Computed properties of LiOsGe2O6 (Fm-3m)

This crystal was modelled from LiOsPb2O6 (Fm-3m; itself made from Ba2LiOsO6 by substitution) by replacing Pb by Ge.

Method
Structure relaxed by PBE in the program VASP. Relaxed separately: the machine-learned potential MACE-MPA-0 and r2SCAN (our DFT code).

Computing times, on virtual CPUs of a shared Intel Xeon (Granite Rapids) server
Method | k-points | One run
PBE (VASP) | 7×7×7 | not given
r2SCAN (our DFT code) | 7×7×7 | 16 s on 1 CPU
MACE-MPA-0 | n/a | under 1 s on 1 CPU
One run is the wall time to compute the 10-atom cell from scratch, at fixed geometry with those k-points, plus any analysis of its bands, orbitals and charges, which differs between methods.

A machine-learned potential finds that this structure, once disturbed, distorts and gains at least 365 meV per atom. The density of states is a broadened average over interpolated bands, and can be 20% or more from the value at the Fermi level itself.

Structure
The crystal is cubic (Fm-3m). Its primitive cell in JSON:
{"lattice_angstrom": [[0.0, 3.8577, 3.8577], [3.8577, 0.0, 3.8577], [3.8577, 3.8577, 0.0]], "species": ["Li", "O", "O", "O", "O", "O", "O", "Os", "Ge", "Ge"], "fractional": [[0.5, 0.5, 0.5], [0.2441, 0.7559, 0.2441], [0.7559, 0.7559, 0.2441], [0.7559, 0.2441, 0.7559], [0.2441, 0.2441, 0.7559], [0.2441, 0.7559, 0.7559], [0.7559, 0.2441, 0.2441], [0.0, 0.0, 0.0], [0.75, 0.75, 0.75], [0.25, 0.25, 0.25]]}

Properties
Property | PBE | MACE-MPA-0 | r2SCAN
Formation energy (eV/atom) | −0.876 | −1.011 | −0.887
Volume per atom (Å³) | 11.48 | 11.45 | 11.11
Density of states at E_F (states/eV per atom) | 0.31 | n/a | 0.29
Highest phonon at Γ (cm⁻¹) | n/a | 768 | n/a

It has no band gap in PBE, and the states at the Fermi level are mainly Os d and O p.

Stability
At 0 K, PBE in our DFT code finds it unstable, with imaginary vibration at the zone centre (down to 253i cm⁻¹).